Computed properties of Ba3MgAg2 (P4/mmm)

This crystal was built from Ca3MgAg2 (P4/mmm) by replacing Ca by Ba.

r2SCAN: meta-GGA DFT (our DFT code), gave the structure
HSE06: hybrid DFT (our DFT code), relaxed for itself

Computing times, on virtual CPUs of a shared AMD EPYC server
Method | k-points | One run
r2SCAN (our DFT code) | 10×10×3 | 65 s on 1 CPU
r2SCAN+SOC (our DFT code) | 10×10×3 | 63 s on 2 CPUs
MS0 (VASP) | 10×10×3 | not given
HISS (our DFT code) | 8×8×3 | 30 s on 6 CPUs
HSE06 (our DFT code) | 8×8×3 | 33 s on 6 CPUs
One run is the wall time to compute the 6-atom cell from scratch, at fixed geometry with those k-points, plus any analysis of its bands, orbitals and charges, which differs between methods.

The plasma energy is the unscreened one, from the bands' slopes on the Fermi surface, which was sampled on a fine grid of its own, and not on the k-mesh. It is not the plasmon's energy, which is shifted by transitions between bands. Among metals that have been measured, Drude fits to optical data mostly come within 10% of such values for simple and noble metals. They are up to about 40% lower for transition metals and their compounds, and lower still for strongly correlated ones. The mean over directions is a root mean square. The product ρλ of resistivity and mean free path follows from the Fermi surface alone, which was sampled on a fine grid of its own, and not on the k-mesh. It assumes one mean free path λ for all electrons, and gives neither ρ nor λ by itself. The smaller it is, the less resistivity a thin film's or wire's surfaces add. As a guide to real films it is rough: among metals that have been measured, fits to resistivity against thickness match it for some, and are larger for most, at times tenfold. The mean over directions is a harmonic one. HSE06 tends to make a metal's bands too wide and its moments too large, so a GGA is often nearer to measurement.

The crystal is tetragonal, P4/mmm (No. 123), with a = 4.097 Å, c = 13.066 Å. Its sites are Mg 1d (1/2, 1/2, 1/2); Ba 1a (0, 0, 0), 2g (0, 0, 0.3103); Ag 2h (1/2, 1/2, 0.1584).

Property | Method and value
Formation energy (eV/atom) | r2SCAN gives −0.159, HSE06 gives −0.159
Volume per atom (Å³) | r2SCAN gives 36.55, HSE06 gives 37.67
Drude plasma energy (mean over directions), in eV | r2SCAN gives 3.59
Resistivity times mean free path, ρλ (mean over directions), in 10⁻¹⁶ Ω m² | r2SCAN gives 19.5

It has no band gap in r2SCAN. It has none in HISS or HSE06 either. Local-orbital AM05 in the program SIESTA disagrees on the volume per atom, giving 33.67 Å³.

At 0 K, HSE06 finds no imaginary vibration at the zone centre.